Crystal record: LiZrPdAl (P-43m)

LiZrPdAl was built from LiZrPdAl (F-43m) by rearranging the Li and Pd atoms into a pattern of space group P-43m.

Method
VASP relaxed the cell in r2SCAN, with PBE PAW potentials (Li_sv, Al, Zr_sv, Pd), a 520 eV cutoff, Gaussian smearing of 0.1 eV. A copy was also relaxed with the machine-learned potential PET-OMat-S.

Computing times, on virtual CPUs of a shared Intel Xeon server
Method | k-points | One run
r2SCAN (VASP) | 5×5×5 | not given
r2SCAN (GPAW) | 5×5×5 | 3.7 min on 6 CPUs
r2SCAN+rVV10 (VASP) | 5×5×5 | not given
rMS-RPBEl (VASP) | 5×5×5 | not given
HSE06 (VASP) | 3×3×3 | not given
HSEsol (VASP) | 3×3×3 | not given
PET-OMat-S | n/a | under 1 s on 1 CPU
One run is the wall time to compute the 16-atom cell from scratch, at fixed geometry with those k-points, plus any analysis of its bands, orbitals and charges, which differs between methods.

The density of states is a broadened average over interpolated bands, and can be 20% or more from the value at the Fermi level itself.

Properties
Formation energy (eV/atom): r2SCAN gives −0.541, PET-OMat-S gives −0.505
Volume per atom (Å³): r2SCAN gives 16.10, PET-OMat-S gives 16.25
Bulk modulus (GPa): PET-OMat-S gives 94
Density of states within 0.4 eV of E_F (states/eV per atom): r2SCAN gives 0.27

It has no band gap in r2SCAN, and the states at the Fermi level are mainly Zr d and Pd d.

Stability
At 0 K, PET-OMat-S finds no imaginary vibration at the zone centre. In r2SCAN another ordering, of space group F-43m, lies 146 meV/atom lower.

Structure
The crystal is cubic (P-43m). Its primitive cell in fractional coordinates:
a, b, c = 6.363, 6.363, 6.363 Å; α, β, γ = 90°, 90°, 90°
Li 0 0 0
Li 0 0.5 0.5
Li 0.5 0 0.5
Li 0 0 0.5
Pd 0.5 0.5 0
Pd 0.5 0.5 0.5
Pd 0.5 0 0
Pd 0 0.5 0
Al 0.75 0.25 0.25
Al 0.75 0.75 0.75
Al 0.25 0.25 0.75
Al 0.25 0.75 0.25
Zr 0.2469 0.7531 0.7469
Zr 0.2469 0.2469 0.2531
Zr 0.7531 0.7531 0.2531
Zr 0.7531 0.2469 0.7469